Relaxed structures: YAgSn

Films of YAgSn with (10-10) faces were cut to different thicknesses. Each has the bulk's composition, and bare surfaces. The in-plane lattice was held at the bulk's, and all atoms relaxed.

YAgSn (P63mc), relaxed in r2SCAN (VASP):
{"group": "P6_3mc", "cell": {"a": 4.706, "c": 7.446}, "sites": [["Ag", "2b", "1/3", "2/3", 0.1856], ["Sn", "2b", "1/3", "2/3", 0.7809], ["Y", "2a", 0, 0, 0.0003]]}

The (10-10) surface of YAgSn (P63mc), 4.0 Å film, relaxed in r2SCAN (VASP):
6
Lattice="4.7062 0 0 0 7.4465 0 0 0 15.6935" pbc="T T F"
Ag 0 2.481 6.492
Sn 0 5.291 6.633
Y 2.353 7.369 7.489
Y 2.353 3.646 8.204
Sn 0 1.568 9.06
Ag 0 6.204 9.201

The (10-10) surface of YAgSn (P63mc), 4.0 Å film, relaxed in PBEsol (VASP):
6
Lattice="4.6655 0 0 0 7.2931 0 0 0 15.6935" pbc="T T F"
Ag 0 2.378 6.53
Sn 0 5.191 6.585
Y 2.333 7.26 7.505
Y 2.333 3.614 8.189
Sn 0 1.544 9.108
Ag 0 6.024 9.164

The (10-10) surface of YAgSn (P63mc), 8.1 Å film, relaxed in r2SCAN (VASP):
12
Lattice="4.7062 0 0 0 7.4465 0 0 0 19.7337" pbc="T T F"
Ag 0 2.596 6.44
Sn 0 5.453 6.465
Y 2.353 7.271 7.709
Y 2.353 3.803 7.891
Sn 0 1.527 9.037
Ag 0 5.909 9.26
Ag 2.353 2.186 10.474
Sn 2.353 5.25 10.696
Y 0 0.08 11.843
Y 0 3.547 12.025
Sn 2.353 1.73 13.269
Ag 2.353 6.32 13.293

The (10-10) surface of YAgSn (P63mc), 8.1 Å film, relaxed in PBEsol (VASP):
12
Lattice="4.6655 0 0 0 7.2931 0 0 0 19.7337" pbc="T T F"
Ag 0 2.454 6.48
Sn 0 5.343 6.483
Y 2.333 7.176 7.71
Y 2.333 3.713 7.866
Sn 0 1.52 9.104
Ag 0 5.805 9.249
Ag 2.333 2.159 10.484
Sn 2.333 5.167 10.63
Y 0 0.066 11.867
Y 0 3.53 12.023
Sn 2.333 1.697 13.251
Ag 2.333 6.1 13.254

The (10-10) surface of YAgSn (P63mc), 12.1 Å film, relaxed in r2SCAN (VASP):
18
Lattice="4.7062 0 0 0 7.4465 0 0 0 23.7739" pbc="T T F"
Sn 0 5.471 6.417
Ag 0 2.6 6.485
Y 2.353 7.299 7.662
Y 2.353 3.849 7.868
Sn 0 1.508 9.081
Ag 0 5.978 9.213
Ag 2.353 2.252 10.461
Sn 2.353 5.349 10.594
Y 0 3.67 11.842
Y 0 7.393 11.932
Sn 2.353 1.626 13.18
Ag 2.353 5.975 13.313
Ag 0 2.255 14.561
Sn 0 5.231 14.693
Y 2.353 0.125 15.906
Y 2.353 3.575 16.112
Ag 0 6.323 17.289
Sn 0 1.748 17.357

The (10-10) surface of YAgSn (P63mc), 12.1 Å film, relaxed in PBEsol (VASP):
18
Lattice="4.6655 0 0 0 7.2931 0 0 0 23.7739" pbc="T T F"
Sn 0 5.358 6.444
Ag 0 2.481 6.53
Y 2.333 7.201 7.691
Y 2.333 3.751 7.888
Sn 0 1.494 9.139
Ag 0 5.844 9.215
Ag 2.333 2.193 10.485
Sn 2.333 5.266 10.582
Y 0 3.606 11.837
Y 0 7.252 11.936
Sn 2.333 1.62 13.192
Ag 2.333 5.84 13.289
Ag 0 2.197 14.559
Sn 0 5.14 14.635
Y 2.333 0.104 15.886
Y 2.333 3.554 16.083
Ag 0 6.128 17.244
Sn 0 1.712 17.33

The (10-10) surface of YAgSn (P63mc), 16.2 Å film, relaxed in r2SCAN (VASP):
24
Lattice="4.7062 0 0 0 7.4465 0 0 0 27.8141" pbc="T T F"
Sn 0 5.473 6.392
Ag 0 2.605 6.464
Y 2.353 7.301 7.651
Y 2.353 3.845 7.855
Sn 0 1.524 9.065
Ag 0 5.984 9.186
Ag 2.353 2.268 10.477
Sn 2.353 5.354 10.566
Y 0 3.689 11.835
Y 0 7.419 11.88
Sn 2.353 1.605 13.216
Ag 2.353 6.051 13.265
Ag 0 2.327 14.549
Sn 0 5.328 14.598
Y 2.353 3.696 15.934
Y 2.353 7.412 15.979
Sn 0 1.631 17.248
Ag 0 5.991 17.337
Ag 2.353 2.261 18.628
Sn 2.353 5.247 18.749
Y 0 0.121 19.959
Y 0 3.578 20.163
Ag 2.353 6.328 21.35
Sn 2.353 1.75 21.422

The (10-10) surface of YAgSn (P63mc), 16.2 Å film, relaxed in PBEsol (VASP):
24
Lattice="4.6655 0 0 0 7.2931 0 0 0 27.8141" pbc="T T F"
Sn 0 5.361 6.44
Ag 0 2.487 6.529
Y 2.333 7.204 7.698
Y 2.333 3.751 7.889
Sn 0 1.509 9.137
Ag 0 5.849 9.21
Ag 2.333 2.212 10.512
Sn 2.333 5.265 10.578
Y 0 3.623 11.857
Y 0 7.272 11.902
Sn 2.333 1.59 13.225
Ag 2.333 5.9 13.264
Ag 0 2.253 14.55
Sn 0 5.236 14.589
Y 2.333 3.625 15.912
Y 2.333 7.269 15.957
Sn 0 1.618 17.237
Ag 0 5.858 17.302
Ag 2.333 2.202 18.605
Sn 2.333 5.156 18.677
Y 0 0.105 19.925
Y 0 3.558 20.116
Ag 2.333 6.134 21.285
Sn 2.333 1.715 21.375
